Relaxed structures: SiC

Biaxial strain was applied to SiC in the (010) plane. Positive strain is tensile. The atoms and the rest of the lattice relaxed, so that the only stress is the imposed one.

SiC (Imm2), relaxed in PBEsol (Quantum ESPRESSO):
{"group": "Imm2", "cell": {"a": 3.085, "b": 9.347, "c": 4.501}, "sites": [["C", "2a", 0, 0, 0.0575], ["C", "4d", 0, 0.151, 0.2219], ["Si", "2b", 0, 0.5, 0.3108], ["Si", "4d", 0, 0.3162, 0.9689]]}

SiC (Imm2), +0.75% biaxial strain in the (010) plane, relaxed in PBEsol (Quantum ESPRESSO):
{"group": "Imm2", "cell": {"a": 3.108, "b": 9.322, "c": 4.535}, "sites": [["C", "2a", 0, 0, 0.0571], ["C", "4d", 0, 0.1511, 0.2222], ["Si", "2b", 0, 0.5, 0.3114], ["Si", "4d", 0, 0.3165, 0.9685]]}

SiC (Imm2), +0.75% biaxial strain in the (010) plane, relaxed in r2SCAN (VASP):
{"group": "Imm2", "cell": {"a": 3.115, "b": 9.365, "c": 4.534}, "sites": [["C", "2a", 0, 0, 0.0539], ["C", "4d", 0, 0.1527, 0.2233], ["Si", "2b", 0, 0.5, 0.3108], ["Si", "4d", 0, 0.3176, 0.9694]]}

SiC (Imm2), +1.5% biaxial strain in the (010) plane, relaxed in PBEsol (Quantum ESPRESSO):
{"group": "Imm2", "cell": {"a": 3.131, "b": 9.298, "c": 4.569}, "sites": [["C", "2a", 0, 0, 0.0568], ["C", "4d", 0, 0.1512, 0.2224], ["Si", "2b", 0, 0.5, 0.312], ["Si", "4d", 0, 0.3167, 0.9681]]}

SiC (Imm2), +1.5% biaxial strain in the (010) plane, relaxed in r2SCAN (VASP):
{"group": "Imm2", "cell": {"a": 3.139, "b": 9.344, "c": 4.567}, "sites": [["C", "2a", 0, 0, 0.0536], ["C", "4d", 0, 0.1527, 0.2234], ["Si", "2b", 0, 0.5, 0.3113], ["Si", "4d", 0, 0.3178, 0.9691]]}

SiC (Imm2), +2.25% biaxial strain in the (010) plane, relaxed in PBEsol (Quantum ESPRESSO):
{"group": "Imm2", "cell": {"a": 3.154, "b": 9.274, "c": 4.602}, "sites": [["C", "2a", 0, 0, 0.0566], ["C", "4d", 0, 0.1513, 0.2225], ["Si", "2b", 0, 0.5, 0.3126], ["Si", "4d", 0, 0.317, 0.9679]]}

SiC (Imm2), +2.25% biaxial strain in the (010) plane, relaxed in r2SCAN (VASP):
{"group": "Imm2", "cell": {"a": 3.162, "b": 9.324, "c": 4.601}, "sites": [["C", "2a", 0, 0, 0.9466], ["C", "4d", 0, 0.1527, 0.7765], ["Si", "2b", 0, 0.5, 0.6883], ["Si", "4d", 0, 0.318, 0.0311]]}

SiC (Imm2), +2.25% biaxial strain in the (010) plane, other dimensions held, relaxed in PBEsol (Quantum ESPRESSO):
{"group": "Imm2", "cell": {"a": 3.154, "b": 9.347, "c": 4.602}, "sites": [["C", "2a", 0, 0, 0.0567], ["C", "4d", 0, 0.1512, 0.2223], ["Si", "2b", 0, 0.5, 0.3124], ["Si", "4d", 0, 0.3169, 0.9681]]}

SiC (Imm2), +2.25% biaxial strain in the (010) plane, other dimensions held, relaxed in r2SCAN (VASP):
{"group": "Imm2", "cell": {"a": 3.162, "b": 9.389, "c": 4.601}, "sites": [["C", "2a", 0, 0, 0.9466], ["C", "4d", 0, 0.1527, 0.7766], ["Si", "2b", 0, 0.5, 0.6885], ["Si", "4d", 0, 0.3179, 0.0309]]}
